Relaxed structures: Ga7AlP4As4

In Ga7AlP4As4, one As atom in 12 (site 4 of 4) was replaced by Si or Ge. All runs used one cell of 48 atoms, in which the atoms and the lattice relaxed.

Si substituting for As (site 4 of 4) in Ga7AlP4As4 (P3m1), 1 in 12, relaxed in r2SCAN (our DFT code):
{"group": "P31m", "cell": {"a": 6.774, "c": 25.924}, "sites": [["Al", "3c", 0, 0.3332, 0.3774], ["As", "1a", 0, 0, 0.3438], ["As", "1a", 0, 0, 0.5941], ["As", "2b", "1/3", "2/3", 0.3439], ["As", "2b", "1/3", "2/3", 0.5937], ["As", "2b", "1/3", "2/3", 0.844], ["As", "3c", 0, 0.3333, 0.2159], ["Ga", "1a", 0, 0, 0.2494], ["Ga", "1a", 0, 0, 0.4994], ["Ga", "1a", 0, 0, 0.7508], ["Ga", "1a", 0, 0, 0.9995], ["Ga", "2b", "1/3", "2/3", 0.2494], ["Ga", "2b", "1/3", "2/3", 0.499], ["Ga", "2b", "1/3", "2/3", 0.7486], ["Ga", "2b", "1/3", "2/3", 0.9998], ["Ga", "3c", 0, 0.3249, 0.8783], ["Ga", "3c", 0, 0.3332, 0.121], ["Ga", "3c", 0, 0.334, 0.6277], ["P", "1a", 0, 0, 0.0913], ["P", "2b", "1/3", "2/3", 0.0914], ["P", "3c", 0, 0.3327, 0.7188], ["P", "3c", 0, 0.3331, 0.4691], ["P", "3c", 0, 0.3343, 0.9695], ["Si", "1a", 0, 0, 0.8428]]}

Si substituting for As (site 4 of 4) in Ga7AlP4As4 (P3m1), 1 in 12, relaxed in PBEsol (our DFT code):
{"group": "P31m", "cell": {"a": 6.759, "c": 25.872}, "sites": [["Al", "3c", 0, 0.3332, 0.6224], ["As", "1a", 0, 0, 0.4058], ["As", "1a", 0, 0, 0.6564], ["As", "2b", "1/3", "2/3", 0.1559], ["As", "2b", "1/3", "2/3", 0.4062], ["As", "2b", "1/3", "2/3", 0.6563], ["As", "3c", 0, 0.3333, 0.7844], ["Ga", "1a", 0, 0, 0.0007], ["Ga", "1a", 0, 0, 0.2493], ["Ga", "1a", 0, 0, 0.5005], ["Ga", "1a", 0, 0, 0.7508], ["Ga", "2b", "1/3", "2/3", 0.0004], ["Ga", "2b", "1/3", "2/3", 0.2512], ["Ga", "2b", "1/3", "2/3", 0.5009], ["Ga", "2b", "1/3", "2/3", 0.7507], ["Ga", "3c", 0, 0.3247, 0.1217], ["Ga", "3c", 0, 0.3332, 0.8793], ["Ga", "3c", 0, 0.3341, 0.3719], ["P", "1a", 0, 0, 0.9089], ["P", "2b", "1/3", "2/3", 0.9088], ["P", "3c", 0, 0.3326, 0.2809], ["P", "3c", 0, 0.3331, 0.5306], ["P", "3c", 0, 0.3343, 0.0305], ["Si", "1a", 0, 0, 0.1573]]}

Si substituting for As (site 4 of 4) in Ga7AlP4As4 (P3m1), 1 in 12, relaxed in PBEsol+D3 (GPAW):
{"group": "P31m", "cell": {"a": 6.764, "c": 25.93}, "sites": [["Al", "3c", 0, 0.3332, 0.6224], ["As", "1a", 0, 0, 0.4062], ["As", "1a", 0, 0, 0.656], ["As", "2b", "1/3", "2/3", 0.1562], ["As", "2b", "1/3", "2/3", 0.4068], ["As", "2b", "1/3", "2/3", 0.6559], ["As", "3c", 0, 0.3333, 0.7841], ["Ga", "1a", 0, 0, 0.0004], ["Ga", "1a", 0, 0, 0.2495], ["Ga", "1a", 0, 0, 0.5007], ["Ga", "1a", 0, 0, 0.7503], ["Ga", "2b", "1/3", "2/3", 0.0001], ["Ga", "2b", "1/3", "2/3", 0.2512], ["Ga", "2b", "1/3", "2/3", 0.5011], ["Ga", "2b", "1/3", "2/3", 0.7502], ["Ga", "3c", 0, 0.3249, 0.1218], ["Ga", "3c", 0, 0.3331, 0.8787], ["Ga", "3c", 0, 0.3342, 0.3724], ["P", "1a", 0, 0, 0.9086], ["P", "2b", "1/3", "2/3", 0.9084], ["P", "3c", 0, 0.3328, 0.2812], ["P", "3c", 0, 0.333, 0.5312], ["P", "3c", 0, 0.3343, 0.0304], ["Si", "1a", 0, 0, 0.1576]]}

Ge substituting for As (site 4 of 4) in Ga7AlP4As4 (P3m1), 1 in 12, relaxed in r2SCAN (our DFT code):
{"group": "P31m", "cell": {"a": 6.778, "c": 25.944}, "sites": [["Al", "3c", 0, 0.6668, 0.3773], ["As", "1a", 0, 0, 0.3439], ["As", "1a", 0, 0, 0.594], ["As", "2b", "1/3", "2/3", 0.3439], ["As", "2b", "1/3", "2/3", 0.5934], ["As", "2b", "1/3", "2/3", 0.8438], ["As", "3c", 0, 0.6668, 0.2161], ["Ga", "1a", 0, 0, 0.2495], ["Ga", "1a", 0, 0, 0.4992], ["Ga", "1a", 0, 0, 0.7494], ["Ga", "1a", 0, 0, 0.9997], ["Ga", "2b", "1/3", "2/3", 0.0003], ["Ga", "2b", "1/3", "2/3", 0.2494], ["Ga", "2b", "1/3", "2/3", 0.4988], ["Ga", "2b", "1/3", "2/3", 0.7483], ["Ga", "3c", 0, 0.6656, 0.6273], ["Ga", "3c", 0, 0.667, 0.1213], ["Ga", "3c", 0, 0.6714, 0.8789], ["Ge", "1a", 0, 0, 0.8424], ["P", "1a", 0, 0, 0.0914], ["P", "2b", "1/3", "2/3", 0.0918], ["P", "3c", 0, 0.6652, 0.97], ["P", "3c", 0, 0.6666, 0.7184], ["P", "3c", 0, 0.6669, 0.469]]}

Ge substituting for As (site 4 of 4) in Ga7AlP4As4 (P3m1), 1 in 12, relaxed in PBEsol (our DFT code):
{"group": "P31m", "cell": {"a": 6.764, "c": 25.893}, "sites": [["Al", "3c", 0, 0.3332, 0.6225], ["As", "1a", 0, 0, 0.4059], ["As", "1a", 0, 0, 0.6563], ["As", "2b", "1/3", "2/3", 0.1561], ["As", "2b", "1/3", "2/3", 0.4066], ["As", "2b", "1/3", "2/3", 0.6563], ["As", "3c", 0, 0.3332, 0.7842], ["Ga", "1a", 0, 0, 0.0005], ["Ga", "1a", 0, 0, 0.2508], ["Ga", "1a", 0, 0, 0.5007], ["Ga", "1a", 0, 0, 0.7507], ["Ga", "2b", "1/3", "2/3", 0.2516], ["Ga", "2b", "1/3", "2/3", 0.5012], ["Ga", "2b", "1/3", "2/3", 0.7507], ["Ga", "2b", "1/3", "2/3", 0.9997], ["Ga", "3c", 0, 0.3285, 0.121], ["Ga", "3c", 0, 0.333, 0.879], ["Ga", "3c", 0, 0.3346, 0.3725], ["Ge", "1a", 0, 0, 0.1577], ["P", "1a", 0, 0, 0.9088], ["P", "2b", "1/3", "2/3", 0.9083], ["P", "3c", 0, 0.333, 0.5308], ["P", "3c", 0, 0.3334, 0.2814], ["P", "3c", 0, 0.3348, 0.0299]]}

Ge substituting for As (site 4 of 4) in Ga7AlP4As4 (P3m1), 1 in 12, relaxed in PBEsol+D3 (GPAW):
{"group": "P31m", "cell": {"a": 6.768, "c": 25.946}, "sites": [["Al", "3c", 0, 0.3332, 0.6225], ["As", "1a", 0, 0, 0.4063], ["As", "1a", 0, 0, 0.656], ["As", "2b", "1/3", "2/3", 0.1563], ["As", "2b", "1/3", "2/3", 0.4071], ["As", "2b", "1/3", "2/3", 0.6559], ["As", "3c", 0, 0.3333, 0.7839], ["Ga", "1a", 0, 0, 0.0003], ["Ga", "1a", 0, 0, 0.2508], ["Ga", "1a", 0, 0, 0.5008], ["Ga", "1a", 0, 0, 0.7502], ["Ga", "2b", "1/3", "2/3", 0.2515], ["Ga", "2b", "1/3", "2/3", 0.5014], ["Ga", "2b", "1/3", "2/3", 0.7502], ["Ga", "2b", "1/3", "2/3", 0.9996], ["Ga", "3c", 0, 0.328, 0.1212], ["Ga", "3c", 0, 0.333, 0.8784], ["Ga", "3c", 0, 0.3346, 0.3728], ["Ge", "1a", 0, 0, 0.158], ["P", "1a", 0, 0, 0.9085], ["P", "2b", "1/3", "2/3", 0.908], ["P", "3c", 0, 0.3329, 0.5313], ["P", "3c", 0, 0.3335, 0.2816], ["P", "3c", 0, 0.3347, 0.03]]}
